Relaxed structures: MgCdSn2O6

One point defect at a time was put into MgCdSn2O6: Mg vacancy; O interstitial. The perfect cell has 40 atoms. Its lattice was held, and the atoms relaxed.

A neutral Mg vacancy in MgCdSn2O6 (R3), 40-atom cell, spin-polarized, relaxed in PBE (VASP):
{"group": "R3", "cell": {"a": 10.91, "c": 14.646}, "sites": [["Cd", "3a", 0, 0, 0.3686], ["Cd", "9b", 0.0097, 0.5036, 0.3647], ["Mg", "9b", 0.0007, 0.5004, 0.6423], ["O", "9b", 0.0002, 0.6555, 0.246], ["O", "9b", 0.0116, 0.1918, 0.5774], ["O", "9b", 0.0283, 0.8483, 0.0842], ["O", "9b", 0.0344, 0.3518, 0.0816], ["O", "9b", 0.1482, 0.6804, 0.0862], ["O", "9b", 0.1549, 0.0027, 0.2424], ["O", "9b", 0.1603, 0.1406, 0.7577], ["O", "9b", 0.1652, 0.4918, 0.5766], ["Sn", "3a", 0, 0, 0.1507], ["Sn", "3a", 0, 0, 0.8455], ["Sn", "9b", 0.0022, 0.4986, 0.1538], ["Sn", "9b", 0.0024, 0.5023, 0.8514]]}

A neutral O interstitial in MgCdSn2O6 (R3), 40-atom cell, relaxed in PBE (VASP):
41
Lattice="0 6.2991 4.8821 -5.4552 -3.1495 4.8821 5.4552 -3.1495 4.8821" pbc="T T T"
Sn -0.011 0.016 2.199
O 1.55 0.194 3.633
O -0.622 -1.448 3.681
O -0.957 1.186 3.756
Cd 2.69 -1.6 4.332
Cd -0.072 3.169 4.312
Cd -2.718 -1.62 4.366
Mg -0.003 0.019 5.27
O 3.29 0.371 5.704
O -1.891 -3.048 6.186
O -4.369 -1.614 6.172
O 1.094 -1.557 6.213
O -1.898 -0.092 6.209
O 0.746 1.727 6.23
O -1.778 3.172 6.206
O 0.805 4.617 6.202
O 3.534 -3.092 6.255
O 4.155 -0.421 6.645
Sn -0.013 -3.133 7.041
Sn -2.783 1.569 7.076
Sn 2.62 1.716 7.122
Sn -2.727 -1.572 7.529
Sn -0.096 3.175 7.518
Sn 2.717 -1.647 7.627
O -0.891 -1.814 8.43
O -0.643 -4.559 8.548
O -3.394 0.116 8.535
O 2.108 0.135 8.476
O -1.235 1.787 8.546
O 4.216 1.831 8.549
O -3.736 2.82 8.539
O 1.537 -3.007 8.566
O 1.662 2.84 8.599
Cd -0.019 0.053 9.235
Mg 0.093 -3.161 10.085
Mg -2.782 1.598 10.122
Mg 2.702 1.584 10.155
O 0.802 -1.437 11.06
O -1.758 0.122 11.145
O 0.837 1.472 11.088
Sn -0.044 0.031 12.416
